Relaxed structures: LiGe

Films of LiGe with (001) faces were cut to different thicknesses. Each has the bulk's composition, and bare surfaces. The in-plane lattice was held at the bulk's, and all atoms relaxed.

LiGe (I41/amd), relaxed in PBEsol (VASP):
{"group": "I4_1/amd", "origin": 2, "cell": {"a": 4.016, "c": 22.868}, "sites": [["Ge", "4a", 0, 0.25, 0.875], ["Ge", "8e", 0, 0.25, 0.0469], ["Li", "4b", 0, 0.25, 0.375], ["Li", "8e", 0, 0.25, 0.2118]]}

The (001) surface of LiGe (I41/amd), 5.7 Å film, relaxed in PBEsol (VASP):
6
Lattice="4.0156 0 0 0 4.0156 0 0 0 16.9671" pbc="T T F"
Li 0 0 6.324
Ge 2.008 2.008 6.742
Ge 2.008 0 8.484
Li 0 2.008 8.484
Ge 0 0 10.225
Li 2.008 2.008 10.643

The (001) surface of LiGe (I41/amd), 11.4 Å film, relaxed in PBEsol (VASP):
12
Lattice="4.0156 0 0 0 4.0156 0 0 0 22.6831" pbc="T T F"
Li 0 0 6.356
Ge 2.008 2.008 6.756
Ge 2.008 0 8.446
Li 0 2.008 8.498
Ge 0 0 10.283
Li 2.008 2.008 10.474
Li 0 2.008 12.209
Ge 2.008 0 12.4
Ge 0 0 14.237
Li 2.008 2.008 14.185
Ge 0 2.008 15.927
Li 2.008 0 16.327

The (001) surface of LiGe (I41/amd), 17.1 Å film, relaxed in PBEsol (VASP):
18
Lattice="4.0156 0 0 0 4.0156 0 0 0 28.3992" pbc="T T F"
Li 0 0 6.361
Ge 2.008 2.008 6.76
Ge 2.008 0 8.446
Li 0 2.008 8.509
Ge 0 0 10.28
Li 2.008 2.008 10.468
Li 0 2.008 12.202
Ge 2.008 0 12.413
Ge 0 0 14.2
Li 2.008 2.008 14.2
Ge 0 2.008 15.986
Li 2.008 0 16.197
Li 2.008 2.008 17.931
Ge 0 0 18.119
Li 2.008 0 19.891
Ge 0 2.008 19.954
Ge 2.008 2.008 21.64
Li 0 0 22.038

The (001) surface of LiGe (I41/amd), 22.9 Å film, relaxed in PBEsol (VASP):
24
Lattice="4.0156 0 0 0 4.0156 0 0 0 34.1153" pbc="T T F"
Li 0 0 6.361
Ge 2.008 2.008 6.759
Ge 2.008 0 8.444
Li 0 2.008 8.507
Ge 0 0 10.278
Li 2.008 2.008 10.464
Li 0 2.008 12.198
Ge 2.008 0 12.414
Ge 0 0 14.203
Li 2.008 2.008 14.198
Ge 0 2.008 15.993
Li 2.008 0 16.179
Li 2.008 2.008 17.936
Ge 0 0 18.123
Li 2.008 0 19.917
Ge 0 2.008 19.913
Ge 2.008 2.008 21.702
Li 0 0 21.917
Li 2.008 0 23.651
Ge 0 2.008 23.837
Li 0 0 25.609
Ge 2.008 2.008 25.671
Ge 2.008 0 27.356
Li 0 2.008 27.754
